Ca3MgOF6 (Pmn21)

This crystal was built from Mg4OF6 (P42/nmc; itself made from Cd4OF6 by substitution) by replacing 75% of the Mg by Ca in an ordered pattern.

The geometry is from PBEsol (VASP, 520 eV cutoff) under symmetry constraints. Values from the machine-learned potential SevenNet-0 follow a separate relaxation.

Computing times, on virtual CPUs of a shared server
Method | k-points | One run
PBEsol (VASP) | 3×3×5 | 5.4 min on 2 CPUs
SevenNet-0 | n/a | under 1 s on 1 CPU
One run is the wall time to compute the 22-atom cell from scratch, at fixed geometry with those k-points, plus any analysis of its bands, orbitals and charges, which differs between methods.

The crystal is orthorhombic (Pmn21). Its primitive cell in extended XYZ format, in Å:
22
Lattice="7.5592 0 0 0 7.3221 0 0 0 5.2948" pbc="T T T"
O 3.78 3.478 0.125
O 0 7.139 2.522
F 3.78 0.195 5.088
F 3.78 0.123 2.322
F 0 3.856 2.855
F 0 3.784 0.325
F 5.972 5.764 0.167
F 2.314 5.215 2.775
F 2.193 2.103 2.481
F 6.093 1.554 5.167
F 1.587 5.764 0.167
F 5.245 5.215 2.775
F 1.466 1.554 5.167
F 5.367 2.103 2.481
Mg 3.78 1.788 1.157
Mg 0 5.45 1.491
Ca 3.78 5.507 1.096
Ca 1.918 7.272 3.683
Ca 5.641 7.272 3.683
Ca 1.862 3.611 4.259
Ca 0 1.846 1.551
Ca 5.697 3.611 4.259

Band gap (eV): PBEsol gives 4.77
Formation energy (eV/atom): PBEsol gives −3.650, SevenNet-0 gives −3.594
Volume per atom (Å³): PBEsol gives 13.32, SevenNet-0 gives 13.95
Harmonic-mean electron mass (m_e): PBEsol gives 0.533

In PBEsol the gap is direct; the valence edge is mainly O p.

At 0 K, SevenNet-0 finds it unstable, with imaginary vibration at the zone centre (down to 47i cm⁻¹). Its PBEsol energy of mixing from Mg4OF6 and Ca4OF6 in the P42/nmc structure is +24 meV/atom.